Relaxed structures: TlI

Films of TlI with (110) faces were cut to different thicknesses. Each has the bulk's composition, and bare surfaces. The in-plane lattice was held at the bulk's, and all atoms relaxed.

The (110) surface of TlI (Pm-3m), 5.9 Å film, relaxed in r2SCAN (VASP):
4
Lattice="4.2451 0 0 0 6.0034 0 0 0 15.9739" pbc="T T F"
I 2.123 0 6.517
Tl 0 3.002 6.735
Tl 0 0 9.239
I 2.123 3.002 9.457

The (110) surface of TlI (Pm-3m), 5.9 Å film, relaxed in PBEsol (VASP):
4
Lattice="4.1374 0 0 0 5.8511 0 0 0 15.9739" pbc="T T F"
I 2.069 0 6.545
Tl 0 2.926 6.749
Tl 0 0 9.225
I 2.069 2.926 9.429

The (110) surface of TlI (Pm-3m), 8.9 Å film, relaxed in r2SCAN (VASP):
6
Lattice="4.2451 0 0 0 6.0034 0 0 0 18.9479" pbc="T T F"
I 2.123 0 6.503
Tl 0 3.002 6.631
Tl 0 0 9.474
I 2.123 3.002 9.474
Tl 0 3.002 12.317
I 2.123 0 12.445

The (110) surface of TlI (Pm-3m), 8.9 Å film, relaxed in PBEsol (VASP):
6
Lattice="4.1374 0 0 0 5.8511 0 0 0 18.9479" pbc="T T F"
I 2.069 0 6.569
Tl 0 2.926 6.696
Tl 0 0 9.474
I 2.069 2.926 9.474
Tl 0 2.926 12.252
I 2.069 0 12.379

The (110) surface of TlI (Pm-3m), 11.9 Å film, relaxed in r2SCAN (VASP):
8
Lattice="4.2451 0 0 0 6.0034 0 0 0 21.9218" pbc="T T F"
I 2.123 0 6.483
Tl 0 3.002 6.644
Tl 0 0 9.33
I 2.123 3.002 9.425
I 2.123 0 12.496
Tl 0 3.002 12.592
Tl 0 0 15.278
I 2.123 3.002 15.439

The (110) surface of TlI (Pm-3m), 11.9 Å film, relaxed in PBEsol (VASP):
8
Lattice="4.1374 0 0 0 5.8511 0 0 0 21.9218" pbc="T T F"
I 2.069 0 6.595
Tl 0 2.926 6.742
Tl 0 0 9.389
I 2.069 2.926 9.469
I 2.069 0 12.453
Tl 0 2.926 12.533
Tl 0 0 15.18
I 2.069 2.926 15.326

The (110) surface of TlI (Pm-3m), 14.9 Å film, relaxed in r2SCAN (VASP):
10
Lattice="4.2451 0 0 0 6.0034 0 0 0 24.8958" pbc="T T F"
I 2.123 0 6.473
Tl 0 3.002 6.623
Tl 0 0 9.366
I 2.123 3.002 9.427
I 2.123 0 12.448
Tl 0 3.002 12.448
Tl 0 0 15.529
I 2.123 3.002 15.469
Tl 0 3.002 18.273
I 2.123 0 18.423

The (110) surface of TlI (Pm-3m), 14.9 Å film, relaxed in PBEsol (VASP):
10
Lattice="4.1374 0 0 0 5.8511 0 0 0 24.8958" pbc="T T F"
I 2.069 0 6.619
Tl 0 2.926 6.76
Tl 0 0 9.454
I 2.069 2.926 9.507
I 2.069 0 12.448
Tl 0 2.926 12.448
Tl 0 0 15.442
I 2.069 2.926 15.388
Tl 0 2.926 18.136
I 2.069 0 18.277
